Computed properties of SrPd4Si4 (I4/m)

The starting structure is a calculated one from the Alexandria database (agm006041943).

The geometry is from r2SCAN (our DFT code, 500 eV cutoff) under symmetry constraints. Single-point runs followed with the hybrid HSE06 (our DFT code). Values from PBEsol (our DFT code) and the machine-learned potential PET-OMat-S follow a separate relaxation.

Computing times, on virtual CPUs of a shared AMD EPYC server
Method | k-points | One run
r2SCAN (our DFT code) | 7×7×7 | 68 s on 1 CPU
r2SCAN (VASP) | 7×7×7 | not given
PBEsol (our DFT code) | 7×7×7 | 39 s on 1 CPU
mBEEF (VASP) | 7×7×7 | not given
r2SCAN+rVV10 (VASP) | 7×7×7 | not given
HISS (our DFT code) | 7×7×7 | 63 s on 8 CPUs
HSE06 (our DFT code) | 7×7×7 | 78 s on 8 CPUs
PET-OMat-S | n/a | under 1 s on 1 CPU
One run is the wall time to compute the 9-atom cell from scratch, at fixed geometry with those k-points, plus any analysis of its bands, orbitals and charges, which differs between methods.

HSE06 tends to make a metal's bands too wide and its moments too large, so a GGA is often nearer to measurement. The density of states is a broadened average over interpolated bands, and can be 20% or more from the value at the Fermi level itself.

Formation energy (eV/atom): r2SCAN gives −0.656, PBEsol gives −0.715, PET-OMat-S gives −0.657
Volume per atom (Å³): r2SCAN gives 17.80, PBEsol gives 17.55, PET-OMat-S gives 18.17
Bulk modulus (GPa): PBEsol gives 121, PET-OMat-S gives 104
Density of states at E_F (states/eV per atom): r2SCAN gives 0.20, HSE06 gives 0.11, PBEsol gives 0.23
Shear modulus (GPa): PBEsol gives 42, PET-OMat-S gives 23
Debye temperature from elasticity (K): PBEsol gives 325, PET-OMat-S gives 245
Highest phonon at Γ (cm⁻¹): PBEsol gives 412, PET-OMat-S gives 380

It has no band gap in r2SCAN. It has none in HISS or HSE06 either.

At 0 K, PBEsol finds no imaginary vibration at the zone centre, though PET-OMat-S finds it unstable, with imaginary vibration at the zone centre (down to 46i cm⁻¹).

data_SrPd4Si4
_symmetry_space_group_name_H-M 'I4/m'
_symmetry_Int_Tables_number 87
_cell_length_a 8.347
_cell_length_b 8.347
_cell_length_c 4.599
_cell_angle_alpha 90
_cell_angle_beta 90
_cell_angle_gamma 90
loop_
_atom_site_label
_atom_site_fract_x
_atom_site_fract_y
_atom_site_fract_z
Si1 0.3864 0.1117 0
Sr1 0 0 0
Pd1 0.1904 0.3334 0